Relaxed structures from a DFT study of S on O's site in NbO2 (I41/a)

They can include metastable forms and reference structures, such as a clean host or a free molecule. Learned potentials proposed many of the starting structures, and made any amorphous part.

A periodic cell (Nb64O127S, charge +2), relaxed in r2SCAN:
192
Lattice="6.8629 6.8629 8.9857 -6.8629 6.8629 8.9857 0 -13.7257 5.9905" pbc="T T T"
O -0.349 -5.165 3.014
O 0.401 -1.861 2.951
O -0.365 1.766 2.981
Nb 1.527 1.655 3.315
O -1.642 -0.167 4.429
Nb 1.723 -1.907 4.603
O 1.708 0.156 4.582
Nb -1.739 1.871 4.648
O 1.789 3.141 4.633
Nb -1.844 -1.705 5.808
O 0.134 -8.566 5.937
O -0.168 -5.161 5.93
O -0.148 1.71 5.893
O -0.18 -11.877 5.979
O 0.189 -1.769 6.019
O -3.251 1.698 5.973
O 3.758 1.675 5.974
Nb 1.847 -5.193 6.238
Nb 1.85 1.676 6.205
Nb 1.729 -8.712 7.309
Nb -1.708 -4.99 7.32
Nb 1.733 -1.754 7.296
Nb -1.695 1.588 7.316
Nb 1.727 5.294 7.34
O 5.12 3.592 7.388
O -1.74 -10.11 7.543
O 1.699 -6.659 7.54
O -1.704 -3.058 7.497
O -1.668 -0.342 7.491
O 1.687 3.243 7.542
O -1.64 3.602 7.54
O -1.713 -7.018 7.557
O 1.714 -3.714 7.588
O 1.703 0.191 7.632
Nb -5.145 5.351 7.645
O 1.683 -10.625 7.776
Nb -1.559 -8.565 8.835
Nb -5.011 1.697 8.775
Nb 5.035 5.129 8.817
Nb -1.557 5.161 8.836
O -3.081 -5.119 8.943
O -3.595 -1.684 8.935
Nb 1.547 1.748 8.9
O 0.376 -8.578 9.032
O -0.368 -5.152 8.982
O 3.585 -5.149 8.971
O 0.384 -1.737 8.962
O 3.091 -1.744 8.973
O -3.084 1.701 8.98
O -0.371 1.706 9.03
O 3.598 1.706 9.03
O -3.597 4.972 8.97
O 3.094 5.12 8.986
O 0.381 5.161 9.005
Nb 1.546 -5.178 9.078
Nb -1.546 -1.703 9.138
Nb -5.129 -1.701 10.314
Nb 5.133 1.862 10.324
Nb -5.125 4.758 10.271
O -1.731 -3.258 10.416
O -1.712 -0.167 10.438
O 1.724 7.026 10.406
S -5.106 7.114 10.433
O -1.725 -9.926 10.472
O -1.734 -7.206 10.474
O 1.716 -3.642 10.482
O 5.151 -0.175 10.525
O -5.122 0.306 10.486
O 1.716 0.353 10.489
O 1.738 3.076 10.465
O -1.708 3.793 10.453
O 5.12 3.785 10.518
O -1.776 6.52 10.466
O 5.209 6.513 10.47
Nb 1.735 -8.618 10.629
O 1.744 -6.608 10.552
O 5.209 -3.259 10.56
Nb 1.719 -1.572 10.629
O -5.125 2.862 10.57
Nb 1.737 5.021 10.648
Nb -1.758 -5.275 10.656
Nb -1.75 1.867 10.653
Nb -5.31 -5.223 11.739
Nb -1.842 -1.71 11.81
Nb 5.317 -1.7 11.833
Nb 1.837 8.548 11.803
O 0.185 -8.557 11.929
Nb 1.856 -5.09 11.865
O -0.172 1.741 11.888
O 0.169 5.145 11.918
O 3.281 5.177 11.939
O -3.78 -8.586 11.986
O 3.263 -8.52 11.96
O -0.194 -5.153 11.997
O -3.286 -5.149 12.033
O 3.78 -5.14 11.974
O -3.771 -1.659 12.011
O 0.186 -1.729 12.02
O 3.257 -1.729 11.99
O -6.477 -1.6 12.011
O -3.26 1.706 12.022
O 3.76 1.716 11.951
O -3.787 4.977 11.958
O 3.771 8.549 11.996
O -3.27 8.649 11.987
O -0.189 8.566 12.048
Nb -5.309 1.454 12.06
Nb -1.844 5.138 12.144
Nb 5.318 5.149 12.127
Nb -1.844 -8.572 12.154
Nb 1.836 1.741 12.162
O -5.186 -3.757 13.233
Nb -1.736 -4.983 13.317
Nb 1.733 -1.831 13.317
Nb -1.685 1.587 13.328
Nb 1.728 5.286 13.303
Nb -1.742 8.746 13.33
O 5.132 -3.05 13.45
O 5.118 3.605 13.414
O -1.771 -7.025 13.535
O 5.173 -7.034 13.471
O -5.153 -6.46 13.489
O 1.705 -6.499 13.452
O 1.704 -3.802 13.468
O -1.696 -3.051 13.482
O -1.656 -0.338 13.477
O 5.094 -0.343 13.453
O 1.725 0.177 13.495
O -5.158 2.981 13.498
O -1.654 3.609 13.546
O -1.779 6.691 13.491
O 1.717 7.213 13.487
O 1.744 9.889 13.477
Nb 5.15 -4.983 13.625
O -5.129 0.295 13.595
Nb 5.109 1.584 13.645
O 1.71 3.282 13.553
Nb -5.129 -1.841 13.683
Nb 1.562 1.711 14.809
Nb -1.544 5.173 14.812
O -0.378 -5.174 14.945
O 3.596 -5.142 14.899
O -3.54 -1.679 14.939
O 0.4 -1.709 14.944
O -3.114 1.713 14.93
O -3.108 -4.987 14.971
Nb -5.017 -4.674 14.978
O 3.073 -1.728 14.961
O -0.362 1.714 15.024
O 3.597 1.715 15.043
O -3.608 5.099 14.977
O 0.378 5.185 14.993
O 3.101 5.173 14.983
O -0.386 8.549 14.954
Nb 1.55 -5.152 15.132
Nb -1.551 -1.692 15.131
Nb 5.021 -1.69 15.147
Nb 1.545 8.577 15.107
Nb 5.125 -5.271 16.299
O 1.691 -3.618 16.433
O -1.653 -3.242 16.436
O -1.704 -0.147 16.425
O 1.731 3.076 16.422
O -1.738 3.813 16.437
O 1.719 7.043 16.401
O 1.691 10.113 16.399
O 1.705 0.335 16.452
O -1.75 6.516 16.463
Nb -1.738 -5.263 16.648
Nb 1.722 -1.598 16.628
Nb -1.729 1.877 16.634
Nb 1.734 4.996 16.624
Nb -1.719 8.452 16.65
Nb -1.829 -1.687 17.806
O -0.164 1.763 17.892
O 0.185 5.165 17.916
O -3.763 -1.712 17.996
O 0.184 -1.737 18.039
O 3.263 -1.737 18.002
O -0.164 8.554 18.029
O 0.171 11.793 18.001
Nb 1.86 1.693 18.072
Nb -1.846 5.145 18.134
Nb 1.737 -1.907 19.307
Nb -1.703 1.595 19.284
O 1.765 0.125 19.418
O -1.727 -3.05 19.5
O -1.7 -0.331 19.489
O 1.704 3.227 19.512
O 0.392 -1.682 20.938
O -0.364 1.67 20.984
Nb -1.548 -1.698 21.123

A periodic cell (Nb32O63S, charge +2), relaxed in r2SCAN:
96
Lattice="-6.8629 -6.8629 -2.9952 -6.8629 6.8629 -2.9952 0 0 -11.981" pbc="T T T"
S -11.86 0.15 -16.498
O -10.675 -1.927 -15.085
O -7.016 -5.009 -15.003
O -7.234 1.645 -14.996
Nb -8.742 -1.782 -14.874
O -9.909 1.755 -14.923
Nb -5.139 4.636 -13.793
Nb -5.137 -1.672 -13.718
O -8.624 -0.211 -13.601
O -8.561 3.728 -13.59
O -11.973 0.291 -13.492
O -5.197 0.26 -13.459
O -8.596 -3.273 -13.422
Nb -12.029 -1.671 -13.417
O -5.29 2.782 -13.413
Nb -8.556 1.829 -13.307
O -5.037 -3.581 -13.243
Nb -8.429 -1.711 -12.18
Nb -1.821 -1.68 -12.193
O -3.257 1.66 -12.084
O -6.469 5.022 -12.124
O -7.208 -5.088 -12.001
Nb -5.315 -5.097 -11.971
O -10.47 -1.74 -12.047
O -6.497 -1.704 -11.986
O -3.753 -1.617 -11.973
O -9.993 1.648 -12.006
O -7.167 1.598 -11.949
Nb -8.4 5.122 -11.881
Nb -11.982 1.623 -11.778
Nb -5.175 1.545 -11.736
Nb -1.719 1.581 -10.684
O -8.599 -3.091 -10.581
O -5.211 3.171 -10.573
O -8.598 3.553 -10.592
O -8.61 -0.372 -10.532
O -1.659 -0.334 -10.474
Nb -8.628 -5.02 -10.353
O -5.043 -3.821 -10.365
Nb -5.114 -1.876 -10.402
O -11.938 0.085 -10.413
O -5.2 0.139 -10.277
Nb -8.602 1.555 -10.314
O -7.047 -5.183 -9.141
O -6.671 -1.815 -9.063
O -3.572 -1.757 -9.094
Nb -4.999 1.739 -9.059
O -10.636 -1.826 -9.019
O -3.083 1.701 -9.006
O -6.687 5.109 -8.974
Nb -8.689 -1.758 -8.869
O -10.092 1.692 -8.9
O -7.075 1.734 -8.943
Nb -5.107 -1.605 -7.691
Nb -5.124 4.974 -7.736
O -1.666 -0.175 -7.62
Nb -8.573 1.856 -7.618
O -5.104 -3.645 -7.482
O -8.513 -3.302 -7.465
O -8.612 -0.201 -7.496
O -5.165 0.334 -7.469
O -8.572 3.787 -7.54
Nb -12.02 -1.555 -7.438
O -11.997 0.381 -7.442
O -5.139 3.041 -7.408
Nb -5.291 -5.197 -6.171
Nb -8.415 -1.743 -6.195
Nb -1.83 -1.725 -6.229
O -10.478 -1.897 -6.093
O -6.468 5.107 -6.082
O -7.212 -5.185 -5.98
O -6.487 -1.74 -6.042
O -3.763 -1.692 -6.009
O -7.263 1.672 -5.96
O -3.265 1.676 -5.991
O -9.906 1.846 -5.982
Nb -8.419 5.129 -5.877
Nb -5.288 1.708 -5.805
O -5.118 -3.78 -4.662
Nb -1.679 1.554 -4.673
O -8.61 -3.105 -4.6
O -8.671 -0.384 -4.572
O -5.259 0.147 -4.56
O -1.669 -0.367 -4.541
O -5.27 3.196 -4.454
O -8.564 3.611 -4.549
Nb -8.557 -5.032 -4.36
Nb -5.14 -1.86 -4.369
Nb -8.627 1.548 -4.364
O -6.729 -1.799 -3.095
O -3.57 -1.691 -3.101
Nb -5.015 1.598 -3.112
O -3.118 1.669 -3.056
O -6.682 5.092 -2.98
Nb -5.015 -4.896 -2.916
O -1.672 -0.165 -1.638

A periodic cell (Nb64O127S, charge +2), relaxed in r2SCAN:
192
Lattice="6.8629 6.8629 8.9857 -6.8629 6.8629 8.9857 0 -13.7257 5.9905" pbc="T T T"
O 0.385 -1.842 2.935
O -0.313 -5.199 3.044
O -0.399 1.794 3.017
Nb 1.52 1.839 3.046
O -1.716 -3.271 4.439
O -1.661 -0.161 4.427
O 1.638 -3.642 4.54
Nb 1.701 -1.589 4.625
O 1.717 0.356 4.585
Nb -1.74 1.878 4.666
O 1.796 3.105 4.652
Nb -1.834 -1.7 5.808
O -0.159 1.731 5.937
O -0.192 -11.88 5.996
O 0.147 -8.586 5.954
Nb 1.861 -5.148 5.959
O -3.266 1.7 5.999
O -0.217 -5.131 6.091
O 0.175 -1.694 6.072
O 3.767 1.696 6.054
Nb 1.809 1.71 6.279
Nb 1.711 -8.445 7.331
Nb 1.731 -1.853 7.326
Nb -1.699 1.588 7.329
Nb -1.732 -4.982 7.406
Nb 1.724 5.296 7.361
O -1.734 -7.026 7.547
O -1.726 -3.047 7.499
O -1.703 -0.335 7.508
O 5.136 3.616 7.464
O -1.757 -10.108 7.58
O 1.686 -6.507 7.582
O 1.706 -3.781 7.577
O 1.781 0.168 7.63
O 1.757 3.263 7.625
O -1.666 3.599 7.579
Nb -5.153 5.33 7.634
O 1.693 -10.387 7.725
Nb -1.563 5.168 8.844
Nb 5.013 5.176 8.824
Nb -1.563 -8.557 8.85
Nb -5.045 1.608 8.888
Nb 1.591 1.714 8.939
O -3.081 -5.126 9.014
O -0.388 -5.142 9.007
O 3.583 -5.139 8.983
O -3.601 -1.705 8.964
O 0.377 -1.692 8.978
O 3.086 -1.747 8.985
O -3.14 1.698 8.97
O -0.32 1.703 9.011
O 3.798 1.716 9.027
O -3.607 4.995 8.989
O 0.367 5.167 9.046
O 3.086 5.185 9.04
O 0.361 -8.541 9.065
Nb -1.552 -1.709 9.143
Nb 1.553 -5.139 9.208
Nb -5.147 4.671 10.242
Nb -5.158 -1.628 10.326
O -1.72 -0.154 10.402
O 5.13 -0.176 10.426
O 5.145 3.744 10.431
O -1.719 3.777 10.443
O -1.736 -9.921 10.485
O -1.724 -7.205 10.519
O 1.706 -6.656 10.523
O 1.698 -3.578 10.469
O -1.706 -3.245 10.464
O 1.792 0.364 10.523
O 1.792 3.059 10.518
O -1.776 6.517 10.497
O 5.178 6.533 10.521
S -5.084 7.019 10.544
O 1.707 7.035 10.494
O 5.163 -3.259 10.593
O -5.204 0.297 10.562
Nb -1.732 1.856 10.631
O -5.266 2.815 10.568
Nb 1.729 -8.667 10.672
Nb -1.732 -5.274 10.702
Nb 1.719 -1.577 10.671
Nb 5.154 1.848 10.679
Nb 1.726 5.004 10.667
Nb -5.312 -5.188 11.826
Nb -1.856 -1.681 11.821
Nb 5.299 -1.686 11.84
Nb 1.839 8.588 11.843
Nb 1.845 -5.11 11.876
O -3.264 1.704 11.93
O -0.184 1.719 11.9
O 3.28 5.116 11.949
O -3.79 -8.638 12.012
O 0.173 -8.61 11.969
O 3.264 -8.541 11.981
O 3.767 -5.14 12.012
O -3.778 -1.663 12.021
O 3.259 -1.683 12.044
O 3.724 1.715 12.006
O -3.805 4.958 11.959
O 0.161 5.082 11.959
O 3.761 8.574 12.036
O -3.238 8.682 12.02
O -3.27 -5.147 12.068
O -0.186 -5.133 12.076
O 0.167 -1.646 12.059
Nb -1.872 5.13 12.14
Nb 5.32 5.154 12.13
O -0.178 8.59 12.099
Nb -1.849 -8.582 12.171
Nb 1.75 1.724 12.225
Nb -5.195 1.63 12.288
Nb 1.721 -1.863 13.34
Nb -1.715 1.589 13.333
Nb 1.73 5.295 13.331
O 5.18 -7.009 13.45
Nb -1.733 -4.965 13.366
O -5.159 -3.783 13.375
Nb -1.735 8.749 13.358
O -1.778 -7.027 13.53
O 1.697 -6.512 13.522
O 1.692 -3.787 13.548
O -1.713 -3.028 13.486
O 5.119 -3.036 13.457
O -1.72 -0.324 13.518
O 5.125 -0.323 13.472
O -1.773 6.685 13.496
O 1.707 7.215 13.519
O 1.718 9.908 13.549
O -5.146 -6.473 13.552
O -5.18 0.151 13.603
O 1.743 0.183 13.566
O 1.741 3.265 13.589
O -1.704 3.592 13.556
Nb 5.135 -4.971 13.655
Nb -5.143 -1.873 13.674
Nb 5.126 1.585 13.693
Nb -1.56 5.15 14.815
O 3.575 -5.141 14.918
Nb 1.542 1.708 14.877
O -0.382 -5.175 14.975
O -3.08 -5.008 15.009
O -3.586 -1.709 14.963
O 0.373 -1.678 14.971
O 3.079 -1.705 14.981
O -3.082 1.714 14.993
O -0.379 1.713 15.01
O -3.619 5.142 14.991
O 0.366 5.149 14.997
O 3.104 5.186 15.01
O -0.388 8.545 15.04
Nb -5.01 -4.902 15.134
O 3.62 1.73 15.084
Nb 1.555 -5.16 15.176
Nb -1.559 -1.699 15.156
Nb 5.005 -1.711 15.165
Nb 1.587 8.582 15.175
Nb 5.101 -5.261 16.312
O 1.687 -3.594 16.433
O -1.707 -0.154 16.439
O -1.744 3.796 16.433
O 1.644 7.02 16.427
O -1.653 -3.242 16.462
O 1.718 0.349 16.495
O 1.736 3.056 16.484
O -1.743 6.494 16.46
O 1.626 10.07 16.527
Nb 1.73 4.982 16.646
Nb -1.737 8.418 16.59
Nb -1.702 -5.263 16.682
Nb 1.718 -1.589 16.659
Nb -1.736 1.868 16.673
Nb -1.85 -1.688 17.827
O -0.167 1.746 17.933
O 0.164 5.109 17.908
O -3.769 -1.662 18.03
O 3.263 -1.706 18.035
O -0.372 8.542 17.996
O 0.168 11.925 18.025
O 0.17 -1.704 18.056
Nb -1.856 5.106 18.147
Nb 1.84 1.694 18.16
Nb 1.724 -1.887 19.318
Nb -1.72 1.591 19.328
O -1.724 -3.052 19.519
O -1.706 -0.331 19.516
O 1.753 0.141 19.525
O 1.707 3.24 19.561
O 0.388 -1.718 20.967
O -0.367 1.697 21.017
O 0.356 5.184 21.022
Nb -1.56 -1.696 21.151

A periodic cell (Nb32O63S, charge +2), relaxed in HSE06:
96
Lattice="-6.8629 -6.8629 -2.9952 -6.8629 6.8629 -2.9952 0 0 -11.981" pbc="T T T"
S -11.968 0.282 -16.502
O -7.034 -5.011 -15.012
O -10.641 -1.852 -14.996
O -7.074 1.71 -14.964
O -10.118 1.767 -14.941
Nb -8.726 -1.713 -14.818
Nb -5.133 -1.865 -13.697
Nb -8.593 1.858 -13.66
Nb -5.146 4.798 -13.67
O -8.57 -0.182 -13.459
O -5.157 0.253 -13.52
O -5.176 2.902 -13.459
O -8.533 -3.237 -13.423
O -12.027 0.201 -13.416
O -8.639 3.784 -13.449
O -5.159 -3.764 -13.215
Nb -8.488 -1.699 -12.158
Nb -1.799 -1.707 -12.17
O -7.208 -5.118 -11.952
Nb -5.327 1.436 -12.026
O -9.956 1.688 -12.007
O -7.203 1.686 -11.963
O -3.23 1.689 -12.01
O -6.531 5.037 -11.962
O -10.402 -1.72 -11.929
O -6.472 -1.657 -11.907
O -3.784 -1.676 -11.921
Nb -8.397 5.151 -11.866
Nb -11.85 1.704 -11.812
Nb -5.352 -5.192 -11.635
Nb -1.707 1.606 -10.69
O -5.157 3.016 -10.724
O -8.69 3.644 -10.551
O -8.536 -3.077 -10.472
O -8.537 -0.329 -10.456
O -1.707 -0.323 -10.472
O -12.012 0.157 -10.496
O -5.125 0.372 -10.46
O -5.116 -3.659 -10.404
Nb -5.141 -1.712 -10.445
Nb -8.609 -5.008 -10.303
Nb -8.594 1.591 -10.312
Nb -5.113 4.95 -10.291
O -7.036 -5.149 -9.079
O -6.432 -1.645 -8.981
O -3.855 -1.638 -8.967
O -7.045 1.795 -9.021
O -3.145 1.807 -9.027
Nb -5.012 2.065 -8.977
O -6.706 5.096 -8.998
O -10.622 -1.717 -8.949
O -10.107 1.698 -8.945
Nb -8.761 -1.711 -8.844
Nb -8.581 1.895 -7.658
Nb -5.14 4.991 -7.712
O -1.769 -0.175 -7.593
O -5.163 -3.655 -7.477
O -8.453 -3.224 -7.495
O -8.531 -0.191 -7.502
O -12.019 0.379 -7.491
O -5.152 0.422 -7.515
O -8.57 3.798 -7.536
Nb -5.152 -1.461 -7.401
Nb -12.062 -1.504 -7.344
O -5.116 3.068 -7.289
Nb -5.292 -5.18 -6.214
Nb -8.543 -1.704 -6.178
Nb -1.76 -1.691 -6.199
O -6.52 -1.668 -6.051
O -3.785 -1.668 -6.053
O -9.985 1.863 -6.056
O -7.189 -5.17 -5.981
O -10.513 -1.859 -6.02
O -7.235 1.711 -5.995
O -3.249 1.707 -5.981
O -6.498 5.136 -6.014
Nb -8.435 5.164 -5.828
Nb -5.339 1.715 -5.745
O -5.163 -3.754 -4.728
Nb -1.693 1.579 -4.673
O -8.586 -3.072 -4.545
O -8.652 -0.331 -4.535
O -1.67 -0.323 -4.522
O -5.156 0.159 -4.469
O -5.172 3.229 -4.464
O -8.597 3.626 -4.531
Nb -8.566 -4.982 -4.34
Nb -8.617 1.588 -4.305
Nb -5.15 -1.852 -4.244
Nb -4.973 1.674 -3.176
Nb -4.997 -4.667 -2.996
O -6.727 -1.744 -3.01
O -3.549 -1.69 -3.033
O -3.069 1.716 -3.024
O -6.705 5.013 -2.941
O -1.673 -0.176 -1.514

A periodic cell (Nb32O63S), relaxed in HSE06:
96
Lattice="-6.8629 -6.8629 -2.9952 -6.8629 6.8629 -2.9952 0 0 -11.981" pbc="T T T"
S -11.974 0.291 -16.49
O -7.039 -5.005 -15.008
O -10.633 -1.854 -14.997
O -7.066 1.702 -14.968
O -10.116 1.781 -14.937
Nb -8.721 -1.715 -14.806
Nb -5.136 -1.863 -13.699
Nb -8.583 1.863 -13.661
Nb -5.138 4.799 -13.697
O -8.59 -0.176 -13.458
O -5.15 0.253 -13.536
O -5.162 2.892 -13.459
O -8.59 3.771 -13.458
O -8.55 -3.244 -13.418
O -12.034 0.204 -13.411
O -5.161 -3.762 -13.216
Nb -8.442 -1.698 -12.15
Nb -1.848 -1.708 -12.163
O -3.758 -1.673 -11.956
Nb -5.32 1.428 -12.032
O -9.956 1.705 -12.01
O -7.193 1.661 -11.97
O -3.229 1.671 -12.005
O -6.502 5.034 -12
O -7.204 -5.098 -11.949
O -10.414 -1.719 -11.944
O -6.498 -1.645 -11.944
Nb -11.846 1.705 -11.851
Nb -8.397 5.151 -11.84
Nb -5.347 -5.159 -11.632
Nb -1.703 1.605 -10.685
O -5.16 3.01 -10.735
O -8.62 3.618 -10.554
O -8.572 -3.088 -10.479
O -8.575 -0.313 -10.47
O -1.665 -0.311 -10.478
O -12.031 0.169 -10.513
O -5.125 -3.64 -10.381
O -5.124 0.38 -10.433
Nb -8.608 -4.998 -10.299
Nb -5.144 -1.673 -10.298
Nb -8.596 1.589 -10.305
Nb -5.129 4.948 -10.294
O -7.044 -5.132 -9.051
O -10.635 -1.714 -8.988
O -6.669 -1.671 -9.006
O -3.626 -1.666 -8.994
O -10.115 1.714 -8.956
O -7.043 1.777 -9.008
O -3.139 1.789 -9.017
Nb -5.009 2.058 -8.985
O -6.72 5.085 -8.986
Nb -8.731 -1.709 -8.806
Nb -8.585 1.886 -7.661
Nb -5.146 4.986 -7.719
Nb -5.14 -1.498 -7.628
O -1.7 -0.163 -7.572
O -5.178 -3.661 -7.479
O -8.54 -3.246 -7.46
O -8.613 -0.168 -7.453
O -12.01 0.398 -7.498
O -5.153 0.4 -7.54
O -8.569 3.785 -7.508
Nb -12.027 -1.508 -7.347
O -5.136 3.056 -7.299
Nb -5.298 -5.186 -6.219
Nb -8.431 -1.704 -6.159
Nb -1.842 -1.697 -6.196
O -7.191 -5.165 -5.992
O -10.496 -1.848 -6.01
O -6.527 -1.682 -5.989
O -3.768 -1.695 -6.003
O -7.235 1.696 -5.998
O -3.262 1.692 -5.995
O -9.986 1.88 -6.034
O -6.496 5.143 -6.01
Nb -5.338 1.693 -5.761
Nb -8.435 5.163 -5.826
O -5.167 -3.773 -4.734
Nb -1.707 1.578 -4.679
O -8.592 -3.088 -4.534
O -8.651 -0.321 -4.517
O -1.678 -0.319 -4.511
O -5.156 0.157 -4.471
O -5.164 3.22 -4.487
O -8.566 3.622 -4.533
Nb -8.567 -4.989 -4.341
Nb -5.144 -1.861 -4.283
Nb -8.614 1.592 -4.305
Nb -4.977 1.673 -3.188
Nb -4.998 -4.671 -3.002
O -6.732 -1.751 -3.028
O -3.543 -1.69 -3.037
O -3.077 1.694 -3.008
O -6.681 5.012 -2.975
O -1.643 -0.175 -1.51

A periodic cell (Nb32O63S, charge +1, net moment 1 μB), relaxed in HSE06:
96
Lattice="-6.8629 -6.8629 -2.9952 -6.8629 6.8629 -2.9952 0 0 -11.981" pbc="T T T"
S -11.972 0.286 -16.489
O -7.039 -5.019 -15.014
O -10.627 -1.845 -14.981
O -7.064 1.709 -14.967
O -10.119 1.779 -14.942
Nb -8.732 -1.711 -14.816
Nb -8.586 1.867 -13.662
Nb -5.141 4.788 -13.696
Nb -5.14 -1.865 -13.643
O -8.58 -0.18 -13.467
O -5.152 0.247 -13.525
O -5.154 2.887 -13.456
O -8.592 3.777 -13.469
O -8.523 -3.238 -13.436
O -12.042 0.2 -13.409
O -5.164 -3.775 -13.245
Nb -8.457 -1.699 -12.156
Nb -1.836 -1.708 -12.171
O -7.198 -5.103 -11.953
O -10.42 -1.725 -11.956
O -6.485 -1.662 -11.967
O -3.77 -1.693 -11.986
Nb -5.322 1.432 -12.026
O -9.957 1.7 -12.017
O -7.194 1.665 -11.974
O -3.227 1.675 -12.006
O -6.5 5.033 -12.006
Nb -11.847 1.705 -11.851
Nb -8.396 5.15 -11.846
Nb -5.345 -5.167 -11.617
Nb -1.701 1.6 -10.687
O -5.158 3.01 -10.732
O -8.625 3.62 -10.56
O -8.57 -3.084 -10.484
O -8.569 -0.316 -10.479
O -1.666 -0.32 -10.494
O -12.034 0.167 -10.511
O -5.125 -3.639 -10.388
O -5.124 0.375 -10.432
Nb -8.605 -4.996 -10.303
Nb -5.143 -1.67 -10.29
Nb -8.597 1.589 -10.311
Nb -5.14 4.947 -10.292
O -7.044 -5.134 -9.055
O -10.634 -1.712 -8.986
O -6.664 -1.671 -9.005
O -3.627 -1.667 -8.997
O -10.116 1.715 -8.953
O -7.045 1.786 -9.013
O -3.135 1.797 -9.027
Nb -5.006 2.058 -8.982
O -6.731 5.078 -8.972
Nb -8.731 -1.706 -8.813
Nb -8.581 1.885 -7.667
Nb -5.147 4.985 -7.717
Nb -5.139 -1.498 -7.629
O -1.709 -0.166 -7.574
O -5.176 -3.665 -7.474
O -8.534 -3.241 -7.461
O -8.607 -0.165 -7.452
O -12.004 0.4 -7.49
O -5.151 0.4 -7.537
O -8.601 3.794 -7.488
Nb -12.01 -1.515 -7.337
O -5.138 3.059 -7.298
Nb -5.299 -5.193 -6.223
Nb -8.435 -1.701 -6.163
Nb -1.835 -1.699 -6.199
O -7.19 -5.169 -5.991
O -10.484 -1.853 -5.997
O -6.512 -1.695 -5.974
O -3.781 -1.714 -5.982
O -7.233 1.703 -5.999
O -3.258 1.696 -6
O -9.99 1.874 -6.04
O -6.504 5.152 -5.99
Nb -5.336 1.698 -5.761
Nb -8.42 5.165 -5.842
O -5.178 -3.776 -4.724
Nb -1.708 1.583 -4.681
O -8.564 -3.076 -4.52
O -8.643 -0.321 -4.519
O -1.695 -0.321 -4.508
O -5.153 0.151 -4.491
O -5.159 3.22 -4.487
O -8.59 3.627 -4.55
Nb -8.569 -4.987 -4.342
Nb -5.138 -1.858 -4.33
Nb -8.611 1.595 -4.304
Nb -4.978 1.667 -3.184
Nb -4.993 -4.711 -3.009
O -6.671 -1.681 -3.006
O -3.608 -1.63 -2.995
O -3.079 1.703 -3.009
O -6.675 5.002 -2.989
O -1.656 -0.178 -1.519

A periodic cell (Nb32O63S, charge +1, net moment 1 μB), relaxed in HSE06:
96
Lattice="-6.8629 -6.8629 -2.9952 -6.8629 6.8629 -2.9952 0 0 -11.981" pbc="T T T"
S -11.96 0.283 -16.495
O -7.036 -5.008 -15.009
O -10.641 -1.877 -14.971
O -7.063 1.695 -14.959
O -10.111 1.779 -14.939
Nb -8.707 -1.72 -14.809
Nb -5.124 -1.877 -13.704
Nb -8.582 1.862 -13.66
Nb -5.139 4.802 -13.709
O -8.605 -0.189 -13.454
O -5.148 0.24 -13.54
O -8.587 3.769 -13.454
O -8.57 -3.248 -13.408
O -12.032 0.188 -13.43
O -5.159 2.894 -13.442
O -5.158 -3.774 -13.227
Nb -1.848 -1.712 -12.161
Nb -8.426 -1.705 -12.146
Nb -5.319 1.416 -12.061
O -7.202 -5.101 -11.951
O -10.468 -1.684 -11.973
O -3.757 -1.681 -11.958
O -6.502 -1.647 -11.963
O -9.961 1.705 -12.013
O -7.19 1.654 -11.969
O -3.231 1.67 -12.002
O -6.494 5.018 -11.984
Nb -11.849 1.694 -11.868
Nb -8.405 5.149 -11.84
Nb -5.345 -5.161 -11.642
Nb -1.699 1.6 -10.69
O -5.165 2.985 -10.67
O -8.599 -3.087 -10.5
O -8.588 -0.324 -10.477
O -1.665 -0.319 -10.473
O -12.026 0.166 -10.497
O -5.126 0.375 -10.45
O -8.608 3.619 -10.544
O -5.126 -3.641 -10.39
Nb -8.606 -5.003 -10.301
Nb -5.14 -1.686 -10.303
Nb -8.598 1.583 -10.307
Nb -5.126 4.952 -10.339
O -7.044 -5.13 -9.057
O -10.646 -1.731 -9.004
O -6.676 -1.686 -9.02
O -3.632 -1.676 -8.989
O -10.114 1.716 -8.957
O -7.049 1.75 -9.013
O -3.138 1.761 -9.017
Nb -5.003 1.982 -8.962
O -6.669 5.141 -9.008
Nb -8.727 -1.713 -8.809
Nb -8.584 1.882 -7.663
Nb -5.147 5 -7.685
Nb -5.153 -1.53 -7.634
O -1.696 -0.168 -7.57
O -5.16 0.383 -7.552
O -5.178 -3.668 -7.485
O -8.54 -3.248 -7.46
O -8.619 -0.175 -7.461
O -12.01 0.398 -7.508
O -8.541 3.791 -7.529
Nb -12.026 -1.51 -7.35
O -5.145 3.06 -7.326
Nb -5.3 -5.185 -6.219
Nb -8.432 -1.707 -6.16
Nb -1.853 -1.698 -6.189
O -7.19 -5.164 -5.993
O -10.498 -1.856 -6.016
O -6.526 -1.685 -5.993
O -3.764 -1.689 -6.019
O -7.23 1.689 -6.006
O -3.265 1.69 -6.007
O -9.981 1.881 -6.039
O -6.484 5.134 -6.026
Nb -5.336 1.686 -5.763
Nb -8.441 5.16 -5.826
O -5.161 -3.772 -4.742
Nb -1.711 1.578 -4.68
O -8.593 -3.086 -4.534
O -8.649 -0.331 -4.509
O -1.67 -0.322 -4.516
O -5.156 0.16 -4.47
O -5.167 3.216 -4.497
O -8.555 3.619 -4.536
Nb -8.569 -4.992 -4.343
Nb -5.143 -1.861 -4.289
Nb -8.609 1.59 -4.305
Nb -4.98 1.677 -3.187
O -3.536 -1.702 -3.053
Nb -4.995 -4.68 -3.012
O -6.726 -1.764 -3.017
O -3.081 1.692 -3.007
O -6.677 5.005 -2.979
O -1.638 -0.179 -1.513
